Relaxed structures: PtSe2

The amount of Sb in a sheet of PtSe2 was varied, by putting it in place of one Se atom in cells of 36, 21 and 12 atoms. In each cell the atoms and the in-plane lattice relaxed.

Sb substituting for Se in a sheet of PtSe2, 4.17% Sb, relaxed in PBEsol (VASP):
36
Lattice="0 12.8329 0 -11.1136 -6.4164 0 0 0 15.5595" pbc="T T F"
Sb 0 2.139 6.261
Se -9.245 -1.057 6.489
Se -5.549 -1.065 6.492
Se -7.409 2.139 6.479
Se -3.723 2.146 6.489
Se -9.258 5.327 6.489
Se -5.564 5.351 6.492
Se -1.868 5.36 6.489
Se 0 8.547 6.492
Se -7.39 8.563 6.489
Se -3.705 8.555 6.479
Se -1.855 11.743 6.489
Pt -9.234 -3.193 7.772
Pt -5.547 -3.199 7.79
Pt -7.396 0.004 7.79
Pt -3.697 0.005 7.783
Pt -9.265 3.195 7.79
Pt -5.567 3.218 7.79
Pt -1.879 3.224 7.772
Pt -7.417 6.421 7.783
Pt -3.718 6.42 7.79
Pt 0 6.407 7.783
Pt -1.849 9.611 7.79
Pt 0 12.802 7.772
Se -9.291 -5.33 9.039
Se -1.822 1.087 9.039
Se 0 4.243 9.039
Se -7.318 -2.086 9.145
Se -9.257 1.052 9.081
Se -5.544 1.081 9.081
Se -7.426 4.283 9.081
Se -3.795 4.33 9.145
Se -5.57 7.498 9.081
Se -1.856 7.469 9.081
Se 0 10.589 9.145
Se -3.688 10.699 9.081

Sb substituting for Se in a sheet of PtSe2, 7.14% Sb, relaxed in PBEsol (VASP):
21
Lattice="7.4108 6.4179 0 -9.2635 3.209 0 0 0 15.5595" pbc="T T F"
Sb 0 2.139 6.272
Se -3.722 2.153 6.487
Se 5.555 5.336 6.488
Se -5.546 5.352 6.488
Se -1.862 5.357 6.488
Se 1.873 5.356 6.487
Se -0.003 8.536 6.487
Pt -5.573 3.213 7.786
Pt -1.881 3.227 7.781
Pt 1.882 3.224 7.781
Pt -3.705 6.418 7.803
Pt 0.004 6.402 7.786
Pt 3.717 6.429 7.786
Pt -1.854 9.594 7.781
Se -1.818 1.092 9.048
Se 0.002 4.238 9.048
Se -7.447 4.297 9.048
Se -3.807 4.321 9.149
Se 3.793 4.345 9.149
Se -1.839 7.378 9.149
Se 1.853 7.488 9.079

Sb substituting for Se in a sheet of PtSe2, 12.5% Sb, relaxed in PBEsol (VASP):
12
Lattice="7.3777 0 0 -3.6889 6.3893 0 0 0 15.5595" pbc="T T F"
Sb 0 2.13 6.259
Se 3.689 2.135 6.474
Se -1.849 5.322 6.474
Se 1.849 5.322 6.474
Pt 3.689 0 7.777
Pt 1.878 3.214 7.793
Pt 5.5 3.214 7.793
Pt 3.689 6.35 7.793
Se 1.83 1.073 9.061
Se 5.548 1.073 9.061
Se 0 4.242 9.061
Se 3.689 4.26 9.335
